Computed properties of Pb2LaNbO6 (C2/m)

This crystal was derived from Ba2LaNbO6 (C2/m) by replacing Ba by Pb.

How was it computed?
PBE: plane-wave DFT (VASP), gave the structure
G0W0@PBEsol: many-body GW (VASP), at the PBE geometry
MACE-MPA-0: machine-learned potential, relaxed for itself
SCAN: meta-GGA DFT (VASP), at the PBE geometry

Computing times, on virtual CPUs of a shared server
Method | k-points | One run
PBE (VASP) | 5×5×5 | not given
SCAN (VASP) | 5×5×5 | not given
HSE06@PBE (GPAW) | 3×3×3 | 6.9 min on 4 CPUs
G0W0@PBEsol (VASP) | 2×2×2 | not given
MACE-MPA-0 | n/a | under 1 s on 1 CPU
One run is the wall time to compute the 10-atom cell from scratch, at fixed geometry with those k-points, plus any analysis of its bands, orbitals and charges, which differs between methods.

A machine-learned potential finds that this structure, once disturbed, distorts and gains at least 11 meV per atom. The G0W0@PBEsol gap is rough, as its k-mesh is coarse. Spin-orbit coupling is left out of the properties listed below, though the crystal holds Pb.

Where are the atoms?
The crystal is monoclinic, C2/m (No. 12), with a = 10.136 Å, b = 5.974 Å, c = 6.277 Å, β = 123.4°. Its sites are O 4i (0.2811, 0, 0.696), 8j (0.4357, 0.239, 0.159); Nb 2b (0, 1/2, 0); Pb 4i (0.2393, 0, 0.194); La 2c (0, 0, 1/2). La has 6 O at 2.40 to 2.43 Å; Nb has 6 O at 1.97 to 2.04 Å; Pb has 4 O at 2.48 to 2.56 Å.

What does the calculation predict?
Property | Method and value
Band gap (eV) | PBE gives 2.03, G0W0@PBEsol gives 2.48, SCAN gives 2.20
Formation energy (eV/atom) | PBE gives −2.270, MACE-MPA-0 gives −2.366
Volume per atom (Å³) | PBE gives 15.86, MACE-MPA-0 gives 15.91
Bulk modulus (GPa) | MACE-MPA-0 gives 97
Harmonic-mean electron mass (m_e) | PBE gives 0.362

In PBE the gap is nearly direct; the valence edge is mainly O p; the conduction edge is mainly Pb p.

What is known of its stability?
At 0 K, MACE-MPA-0 finds it unstable, with imaginary vibration at the zone centre (down to 58i cm⁻¹).